Relaxed structures: CuBOSe

Hydrostatic pressure was applied to CuBOSe. The atoms and the lattice relaxed at each pressure.

CuBOSe (Cc), relaxed in PBEsol+U (Quantum ESPRESSO):
{"group": "Cc", "cell": {"a": 6.769, "b": 8.503, "c": 4.377, "beta": 124.59}, "sites": [["B", "4a", 0.4737, 0.076, 0.0194], ["Cu", "4a", 0.4875, 0.401, 0.4313], ["O", "4a", 0.4077, 0.0454, 0.2652], ["Se", "4a", 0.3262, 0.3242, 0.7837]]}

CuBOSe (Cc), at 1.5 GPa, relaxed in PBEsol (VASP) (doubtful):
{"group": "Cc", "cell": {"a": 6.688, "b": 8.416, "c": 4.289, "beta": 124.44}, "sites": [["B", "4a", 0.4661, 0.0804, 0.0123], ["Cu", "4a", 0.4972, 0.4079, 0.4376], ["O", "4a", 0.4037, 0.0496, 0.2691], ["Se", "4a", 0.3281, 0.3242, 0.7806]]}

CuBOSe (Cc), at 3 GPa, relaxed in PBEsol (VASP):
{"group": "Cc", "cell": {"a": 6.672, "b": 8.335, "c": 4.264, "beta": 124.55}, "sites": [["B", "4a", 0.4637, 0.082, 0.01], ["Cu", "4a", 0.0018, 0.0936, 0.9416], ["O", "4a", 0.4021, 0.0514, 0.2701], ["Se", "4a", 0.3275, 0.3244, 0.7779]]}

CuBOSe (Cc), at 3 GPa, relaxed in r2SCAN (our DFT code):
{"group": "Cc", "cell": {"a": 6.703, "b": 8.482, "c": 4.298, "beta": 124.21}, "sites": [["B", "4a", 0.4725, 0.0767, 0.0192], ["Cu", "4a", 0.4911, 0.408, 0.4328], ["O", "4a", 0.4061, 0.0476, 0.2689], ["Se", "4a", 0.3255, 0.3244, 0.7787]]}

CuBOSe (Cc), at 6 GPa, relaxed in PBEsol (VASP):
{"group": "Cc", "cell": {"a": 6.636, "b": 8.237, "c": 4.224, "beta": 124.84}, "sites": [["B", "4a", 0.4615, 0.0837, 0.0088], ["Cu", "4a", 0.0063, 0.0952, 0.9443], ["O", "4a", 0.401, 0.054, 0.2732], ["Se", "4a", 0.3263, 0.3248, 0.7733]]}

CuBOSe (Cc), at 6 GPa, relaxed in PBEsol+U (our DFT code):
{"group": "Cc", "cell": {"a": 6.695, "b": 8.217, "c": 4.259, "beta": 124.98}, "sites": [["B", "4a", 0.4634, 0.0828, 0.0109], ["Cu", "4a", 0.0041, 0.0977, 0.9437], ["O", "4a", 0.404, 0.0527, 0.2731], ["Se", "4a", 0.3237, 0.3233, 0.7718]]}

CuBOSe (Cc), at 6 GPa, relaxed in r2SCAN (our DFT code):
{"group": "Cc", "cell": {"a": 6.678, "b": 8.295, "c": 4.254, "beta": 124.5}, "sites": [["B", "4a", 0.4649, 0.0813, 0.012], ["Cu", "4a", 0.0012, 0.0946, 0.9414], ["O", "4a", 0.4034, 0.0512, 0.271], ["Se", "4a", 0.3256, 0.3244, 0.7753]]}
